Relaxed structures: CsBi2Br7

In CsBi2Br7, one Bi atom in 8 (site 2 of 2) was replaced by Sn or Pb. All runs used one cell of 40 atoms, in which the atoms and the lattice relaxed.

Sn substituting for Bi (site 2 of 2) in CsBi2Br7 (P-1), 1 in 8, spin-polarized, relaxed in HSE06:
40
Lattice="-5.5468 9.6924 -0.0664 -6.6287 2.3963 10.3713 10.1465 9.5971 -0.0341" pbc="T T T"
Br -0.869 5.125 0.45
Br 1.368 14.81 0.452
Br 7.658 11.047 0.628
Br -0.146 11.106 0.625
Sn 4.554 6.454 1.24
Bi -3.299 6.489 1.268
Br 4.337 17.372 1.737
Br 2.094 7.605 1.825
Cs 3.864 11.225 1.906
Cs -4.023 11.377 1.882
Br 5.824 8.08 3.002
Br -1.955 8.272 2.971
Br -1.318 13.956 3.32
Br -3.584 4.155 3.437
Br 2.809 14.245 4.431
Br 0.483 4.633 4.509
Bi 0.654 7.79 4.523
Br -6.85 10.446 4.549
Bi 2.946 17.41 4.456
Br 1.032 10.42 4.556
Br -3.016 11.31 5.626
Br 4.802 11.217 5.718
Bi -2.673 13.945 5.727
Bi -4.98 4.248 5.802
Br -4.83 7.423 5.812
Br -2.55 17.098 5.833
Br 1.573 17.506 6.842
Br -0.753 7.883 6.884
Br -0.062 13.431 7.271
Br -7.913 13.481 7.304
Cs 1.951 10.345 8.396
Cs -5.803 10.378 8.352
Br -6.37 4.329 8.534
Br -4.057 13.989 8.463
Bi 1.264 15.197 9.003
Bi -6.568 15.255 9.005
Br -9.692 10.615 9.632
Br -1.874 10.559 9.668
Br -1.171 16.551 9.835
Br -3.436 6.941 9.943

Sn substituting for Bi (site 2 of 2) in CsBi2Br7 (P-1), 1 in 8, spin-polarized, relaxed in PBEsol:
40
Lattice="-5.3142 9.3354 -0.0207 -6.3814 2.338 10.2091 9.7988 9.2884 0.0035" pbc="T T T"
Br -0.722 4.927 0.47
Br 1.478 14.268 0.495
Br -0.082 10.608 0.686
Br 7.421 10.584 0.694
Bi -3.171 6.247 1.286
Sn 4.395 6.22 1.264
Br 1.943 7.418 1.825
Br 4.132 16.825 1.782
Cs 3.673 10.905 1.937
Cs -3.925 11.008 1.912
Br 5.628 7.907 3.029
Br -1.9 8.065 3.028
Br -1.172 13.432 3.222
Br -3.389 3.955 3.3
Br 0.363 4.512 4.415
Br 2.629 13.801 4.376
Bi 0.633 7.567 4.485
Bi 2.867 16.853 4.473
Br -6.553 10.215 4.554
Br 1.022 10.214 4.556
Br 4.644 10.728 5.632
Br -2.886 10.796 5.553
Bi -4.768 4.087 5.714
Bi -2.529 13.447 5.695
Br -4.52 7.144 5.801
Br -2.292 16.49 5.837
Br -0.753 7.697 6.906
Br 1.502 16.997 6.9
Br 0 12.905 7.149
Br -7.558 12.931 7.172
Cs -5.508 9.991 8.253
Cs 1.997 9.974 8.286
Br -6.035 4.155 8.413
Br -3.772 13.462 8.377
Bi 1.259 14.716 8.909
Bi -6.281 14.753 8.911
Br -1.789 10.313 9.536
Br -9.329 10.363 9.494
Br -1.192 16.027 9.735
Br -3.396 6.729 9.775

Sn substituting for Bi (site 2 of 2) in CsBi2Br7 (P-1), 1 in 8, spin-polarized, relaxed in r2SCAN:
40
Lattice="-5.3827 9.4538 -0.0101 -6.4911 2.3638 10.3477 9.9774 9.4359 -0.0004" pbc="T T T"
Br -0.753 4.977 0.485
Br 1.49 14.46 0.524
Br -0.097 10.783 0.695
Br 7.542 10.765 0.694
Bi -3.201 6.347 1.299
Sn 4.481 6.345 1.269
Br 2.023 7.514 1.85
Br 4.264 17.055 1.814
Cs 3.748 11.092 1.929
Cs -3.962 11.178 1.923
Br 5.723 8.005 3.044
Br -1.915 8.149 3.048
Br -1.186 13.619 3.322
Br -3.454 4.026 3.391
Br 2.734 13.986 4.443
Br 0.412 4.567 4.48
Bi 2.951 17.109 4.544
Bi 0.666 7.691 4.556
Br -6.664 10.321 4.61
Br 1.04 10.336 4.604
Br 4.751 10.909 5.72
Br -2.908 10.961 5.66
Bi -4.852 4.116 5.784
Bi -2.555 13.609 5.765
Br -4.625 7.249 5.872
Br -2.336 16.724 5.914
Br -0.739 7.784 6.953
Br 1.568 17.208 6.952
Br -7.658 13.13 7.298
Br 0.024 13.112 7.271
Cs -5.589 10.104 8.406
Cs 2.042 10.101 8.428
Br -6.162 4.216 8.526
Br -3.848 13.668 8.5
Bi 1.295 14.904 9.04
Bi -6.371 14.932 9.051
Br -9.445 10.47 9.638
Br -1.784 10.433 9.672
Br -3.419 6.848 9.905
Br -1.158 16.268 9.865

Pb substituting for Bi (site 2 of 2) in CsBi2Br7 (P-1), 1 in 8, spin-polarized, relaxed in HSE06:
40
Lattice="-5.56 9.7123 -0.0498 -6.6266 2.43 10.3826 10.1566 9.6086 0.0022" pbc="T T T"
Br 1.437 14.763 0.428
Br -0.878 5.121 0.469
Br -0.089 11.091 0.61
Br 7.644 11.065 0.674
Pb 4.58 6.441 1.339
Bi -3.313 6.501 1.282
Br 4.342 17.396 1.792
Br 2.021 7.653 1.881
Cs -4.034 11.371 1.892
Cs 3.849 11.277 1.951
Br -1.978 8.29 2.994
Br 5.897 8.186 3.103
Br -1.281 13.991 3.319
Br -3.597 4.177 3.457
Br 0.496 4.659 4.523
Bi 0.624 7.824 4.543
Br 2.81 14.303 4.487
Bi 2.973 17.459 4.534
Br -6.809 10.484 4.588
Br 1.009 10.453 4.588
Br -2.986 11.37 5.63
Bi -4.987 4.272 5.826
Br 4.786 11.253 5.763
Bi -2.697 14.007 5.798
Br -4.814 7.437 5.863
Br -2.582 17.147 5.866
Br -0.784 7.924 6.926
Br 1.601 17.567 6.916
Br -7.935 13.516 7.321
Br -0.078 13.505 7.318
Cs -5.809 10.426 8.383
Cs 1.9 10.39 8.425
Br -4.025 14.002 8.42
Br -6.395 4.337 8.552
Bi -6.589 15.311 9.018
Bi 1.27 15.25 9.066
Br -9.691 10.66 9.661
Br -1.896 10.659 9.673
Br -3.425 6.868 9.927
Br -1.164 16.611 9.894

Pb substituting for Bi (site 2 of 2) in CsBi2Br7 (P-1), 1 in 8, spin-polarized, relaxed in PBEsol:
40
Lattice="-5.3093 9.3361 -0.0015 -6.3875 2.3522 10.2335 9.8158 9.3037 0.0179" pbc="T T T"
Br -0.72 4.924 0.48
Br 1.564 14.205 0.477
Br -0.06 10.586 0.682
Br 7.442 10.608 0.725
Bi -3.172 6.248 1.302
Pb 4.423 6.229 1.311
Br 1.886 7.495 1.846
Br 4.145 16.823 1.823
Cs -3.937 11.003 1.923
Cs 3.65 10.957 1.952
Br 5.686 8.03 3.102
Br -1.924 8.071 3.06
Br -3.408 3.96 3.316
Br -1.129 13.359 3.275
Br 0.381 4.533 4.407
Br 2.632 13.837 4.432
Bi 0.621 7.593 4.497
Bi 2.899 16.882 4.533
Br -6.522 10.229 4.597
Br 1.012 10.24 4.595
Br -2.88 10.809 5.579
Bi -4.769 4.094 5.741
Br 4.647 10.751 5.66
Bi -2.525 13.46 5.739
Br -2.275 16.5 5.831
Br -4.504 7.143 5.855
Br -0.74 7.715 6.945
Br 1.531 17.031 6.955
Br -7.547 12.935 7.186
Br -0.002 12.93 7.208
Cs -5.493 10.001 8.298
Cs 2.001 9.985 8.314
Br -6.047 4.148 8.436
Br -3.766 13.466 8.395
Bi -6.285 14.765 8.942
Bi 1.277 14.744 8.959
Br -9.337 10.382 9.54
Br -1.792 10.418 9.53
Br -3.414 6.688 9.778
Br -1.172 16.061 9.777

Pb substituting for Bi (site 2 of 2) in CsBi2Br7 (P-1), 1 in 8, spin-polarized, relaxed in r2SCAN:
40
Lattice="-5.3832 9.4603 0.0082 -6.4967 2.3825 10.3682 9.9968 9.4527 0.0197" pbc="T T T"
Br -0.754 4.975 0.497
Br 1.575 14.395 0.504
Br -0.071 10.765 0.687
Br 7.557 10.791 0.724
Pb 4.514 6.335 1.335
Bi -3.209 6.352 1.313
Br 1.958 7.574 1.886
Cs -3.971 11.172 1.937
Br 4.276 17.065 1.855
Cs 3.74 11.136 1.952
Br 5.788 8.12 3.137
Br -1.939 8.156 3.08
Br -3.471 4.036 3.405
Br -1.144 13.588 3.357
Br 0.428 4.588 4.481
Br 2.74 14.033 4.493
Bi 0.649 7.72 4.569
Br -6.631 10.345 4.65
Br 1.032 10.363 4.639
Bi 2.984 17.151 4.607
Br -2.892 10.99 5.684
Bi -4.857 4.132 5.807
Br 4.753 10.941 5.753
Bi -2.562 13.639 5.824
Br -4.607 7.253 5.924
Br -2.334 16.746 5.923
Br -0.739 7.808 6.995
Br 1.601 17.259 7.012
Br -7.66 13.142 7.313
Br 0.023 13.158 7.316
Cs -5.577 10.121 8.443
Br -6.179 4.215 8.546
Cs 2.035 10.125 8.454
Br -3.835 13.678 8.499
Bi 1.313 14.945 9.091
Bi -6.384 14.956 9.073
Br -9.453 10.498 9.679
Br -1.786 10.534 9.667
Br -3.432 6.799 9.904
Br -1.139 16.312 9.907
